Computed properties of HfTaNb2N4 (P4/mmm)

HfTaNb2N4 was derived from TiTaNb2N4 (P4/mmm; itself made from NbN by substitution) by replacing Ti by Hf.

Method
We optimised the atoms and lattice with plane-wave PBEsol in VASP, keeping the symmetry. For comparison we relaxed it with the machine-learned potential SevenNet-0.

Computing times, on virtual CPUs of a shared server
Method | k-points | One run
PBEsol (VASP) | 11×11×4 | 2.3 min on 1 CPU
SCAN (VASP) | 11×11×4 | 7 min on 1 CPU
SevenNet-0 | n/a | under 1 s on 1 CPU
One run is the wall time to compute the 8-atom cell from scratch, at fixed geometry with those k-points, plus any analysis of its bands, orbitals and charges, which differs between methods.

A machine-learned potential finds that this structure, once disturbed, distorts and gains at least 63 meV per atom. The density of states is a broadened average over interpolated bands, and can be 20% or more from the value at the Fermi level itself.

Properties
Formation energy (eV/atom): PBEsol gives −1.371, SevenNet-0 gives −1.190
Volume per atom (Å³): PBEsol gives 10.70, SevenNet-0 gives 11.47
Bulk modulus (GPa): SevenNet-0 gives 269
Density of states at E_F (states/eV per atom): PBEsol gives 0.43

It has no band gap in PBEsol.

Stability
At 0 K, SevenNet-0 finds it unstable, with imaginary vibration at the zone centre (down to 158i cm⁻¹).

Structure
The crystal is tetragonal (P4/mmm). Its primitive cell in fractional coordinates:
a, b, c = 3.117, 3.117, 8.807 Å; α, β, γ = 90°, 90°, 90°
N 0 0 0
N 0.5 0.5 0.2484
N 0 0 0.5
N 0.5 0.5 0.7516
Hf 0.5 0.5 0.5
Nb 0 0 0.2469
Nb 0 0 0.7531
Ta 0.5 0.5 0